Relaxed structures: CdZnI4

In CdZnI4, one Zn atom in 4 was replaced by Li, Cu or Ga. All runs used one cell of 24 atoms, in which the atoms and the lattice relaxed.

CdZnI4 (P-4m2), relaxed in r2SCAN+D3(BJ):
{"group": "P-4m2", "cell": {"a": 4.256, "c": 12.755}, "sites": [["Cd", "1a", 0, 0, 0], ["I", "2g", 0, 0.5, 0.142], ["I", "2g", 0, 0.5, 0.6222], ["Zn", "1c", 0.5, 0.5, 0.5]]}

CdZnI4 (P-4m2), relaxed in rVV10:
{"group": "P-4m2", "cell": {"a": 4.296, "c": 12.525}, "sites": [["Cd", "1a", 0, 0, 0], ["I", "2g", 0, 0.5, 0.1476], ["I", "2g", 0, 0.5, 0.6278], ["Zn", "1c", 0.5, 0.5, 0.5]]}

CdZnI4 (P-4m2), relaxed in r2SCAN+rVV10:
{"group": "P-4m2", "cell": {"a": 4.246, "c": 12.663}, "sites": [["Cd", "1a", 0, 0, 0], ["I", "2g", 0, 0.5, 0.1432], ["I", "2g", 0, 0.5, 0.6233], ["Zn", "1c", 0.5, 0.5, 0.5]]}

CdZnI4 (P-4m2), relaxed in HSE06+D3(BJ):
{"group": "P-4m2", "cell": {"a": 4.21, "c": 12.394}, "sites": [["Cd", "1a", 0, 0, 0], ["I", "2g", 0, 0.5, 0.1457], ["I", "2g", 0, 0.5, 0.6266], ["Zn", "1c", 0.5, 0.5, 0.5]]}

Li substituting for Zn in CdZnI4 (P-4m2), 1 in 4, relaxed in r2SCAN+D3(BJ):
{"group": "I-4m2", "cell": {"a": 8.513, "c": 25.435}, "sites": [["Cd", "8g", 0.2495, 0.2495, 0.5], ["I", "8i", 0, 0.2457, 0.1853], ["I", "8i", 0, 0.2472, 0.6901], ["I", "8i", 0, 0.2492, 0.4284], ["I", "8i", 0, 0.2516, 0.9292], ["Li", "2c", 0, 0.5, 0.25], ["Zn", "2d", 0, 0.5, 0.75], ["Zn", "4e", 0, 0, 0.2445]]}

Li substituting for Zn in CdZnI4 (P-4m2), 1 in 4, relaxed in rVV10:
{"group": "I-4m2", "cell": {"a": 8.584, "c": 24.958}, "sites": [["Cd", "8g", 0.2493, 0.2493, 0.5], ["I", "8i", 0, 0.2474, 0.6872], ["I", "8i", 0, 0.2483, 0.1833], ["I", "8i", 0, 0.2491, 0.4253], ["I", "8i", 0, 0.2519, 0.9263], ["Li", "2c", 0, 0.5, 0.25], ["Zn", "2d", 0, 0.5, 0.75], ["Zn", "4e", 0, 0, 0.2444]]}

Li substituting for Zn in CdZnI4 (P-4m2), 1 in 4, relaxed in r2SCAN+rVV10:
{"group": "I-4m2", "cell": {"a": 8.489, "c": 25.287}, "sites": [["Cd", "8g", 0.2494, 0.2494, 0.5], ["I", "8i", 0, 0.246, 0.1847], ["I", "8i", 0, 0.2471, 0.6896], ["I", "8i", 0, 0.2493, 0.4278], ["I", "8i", 0, 0.2516, 0.9286], ["Li", "2c", 0, 0.5, 0.25], ["Zn", "2d", 0, 0.5, 0.75], ["Zn", "4e", 0, 0, 0.2445]]}

Cu substituting for Zn in CdZnI4 (P-4m2), 1 in 4, spin-polarized, relaxed in r2SCAN+D3(BJ):
{"group": "I-4m2", "cell": {"a": 8.448, "c": 25.561}, "sites": [["Cd", "8g", 0.2499, 0.2499, 0], ["Cu", "2c", 0, 0.5, 0.25], ["I", "8i", 0, 0.2496, 0.6888], ["I", "8i", 0, 0.2497, 0.9286], ["I", "8i", 0, 0.2501, 0.4285], ["I", "8i", 0, 0.2535, 0.1895], ["Zn", "2d", 0, 0.5, 0.75], ["Zn", "4e", 0, 0, 0.2486]]}

Cu substituting for Zn in CdZnI4 (P-4m2), 1 in 4, spin-polarized, relaxed in rVV10:
{"group": "I-4m2", "cell": {"a": 8.529, "c": 25.1}, "sites": [["Cd", "8g", 0.2499, 0.2499, 0], ["Cu", "2c", 0, 0.5, 0.25], ["I", "8i", 0, 0.2493, 0.6862], ["I", "8i", 0, 0.2495, 0.9258], ["I", "8i", 0, 0.2501, 0.4257], ["I", "8i", 0, 0.254, 0.1867], ["Zn", "2d", 0, 0.5, 0.75], ["Zn", "4e", 0, 0, 0.2481]]}

Cu substituting for Zn in CdZnI4 (P-4m2), 1 in 4, spin-polarized, relaxed in r2SCAN+rVV10:
{"group": "I-4m2", "cell": {"a": 8.427, "c": 25.383}, "sites": [["Cd", "8g", 0.2499, 0.2499, 0], ["Cu", "2c", 0, 0.5, 0.25], ["I", "8i", 0, 0.2495, 0.6883], ["I", "8i", 0, 0.2496, 0.928], ["I", "8i", 0, 0.2501, 0.4279], ["I", "8i", 0, 0.2537, 0.189], ["Zn", "2d", 0, 0.5, 0.75], ["Zn", "4e", 0, 0, 0.2485]]}

Cu substituting for Zn in CdZnI4 (P-4m2), 1 in 4, spin-polarized, relaxed in HSE06+D3(BJ) (doubtful):
{"group": "I-4m2", "cell": {"a": 8.364, "c": 24.73}, "sites": [["Cd", "8g", 0.2498, 0.2498, 0], ["Cu", "2c", 0, 0.5, 0.25], ["I", "8i", 0, 0.249, 0.6867], ["I", "8i", 0, 0.2497, 0.9264], ["I", "8i", 0, 0.2501, 0.4265], ["I", "8i", 0, 0.2542, 0.1868], ["Zn", "2d", 0, 0.5, 0.75], ["Zn", "4e", 0, 0, 0.2482]]}

Ga substituting for Zn in CdZnI4 (P-4m2), 1 in 4, spin-polarized, relaxed in r2SCAN+D3(BJ):
{"group": "I-4m2", "cell": {"a": 8.595, "c": 25.515}, "sites": [["Cd", "8g", 0.2492, 0.2492, 0.5], ["Ga", "2c", 0, 0.5, 0.25], ["I", "8i", 0, 0.2381, 0.1845], ["I", "8i", 0, 0.2483, 0.6902], ["I", "8i", 0, 0.249, 0.4293], ["I", "8i", 0, 0.252, 0.9302], ["Zn", "2d", 0, 0.5, 0.75], ["Zn", "4e", 0, 0, 0.2485]]}

Ga substituting for Zn in CdZnI4 (P-4m2), 1 in 4, spin-polarized, relaxed in rVV10 (doubtful):
{"group": "I-4m2", "cell": {"a": 8.677, "c": 25.027}, "sites": [["Cd", "8g", 0.2485, 0.2485, 0.5], ["Ga", "2c", 0, 0.5, 0.25], ["I", "8i", 0, 0.2358, 0.1826], ["I", "8i", 0, 0.2488, 0.4261], ["I", "8i", 0, 0.2498, 0.6866], ["I", "8i", 0, 0.2532, 0.9277], ["Zn", "2d", 0, 0.5, 0.75], ["Zn", "4e", 0, 0, 0.2502]]}

Ga substituting for Zn in CdZnI4 (P-4m2), 1 in 4, spin-polarized, relaxed in r2SCAN+rVV10:
{"group": "I-4m2", "cell": {"a": 8.572, "c": 25.32}, "sites": [["Cd", "8g", 0.249, 0.249, 0.5], ["Ga", "2c", 0, 0.5, 0.25], ["I", "8i", 0, 0.2381, 0.1839], ["I", "8i", 0, 0.2484, 0.6896], ["I", "8i", 0, 0.2489, 0.4286], ["I", "8i", 0, 0.2522, 0.9296], ["Zn", "2d", 0, 0.5, 0.75], ["Zn", "4e", 0, 0, 0.2486]]}

Ga substituting for Zn in CdZnI4 (P-4m2), 1 in 4, spin-polarized, relaxed in HSE06+D3(BJ):
{"group": "I-4m2", "cell": {"a": 8.496, "c": 24.813}, "sites": [["Cd", "8g", 0.249, 0.249, 0.5], ["Ga", "2c", 0, 0.5, 0.25], ["I", "8i", 0, 0.2384, 0.1826], ["I", "8i", 0, 0.2487, 0.4274], ["I", "8i", 0, 0.2488, 0.6878], ["I", "8i", 0, 0.2527, 0.9284], ["Zn", "2d", 0, 0.5, 0.75], ["Zn", "4e", 0, 0, 0.249]]}
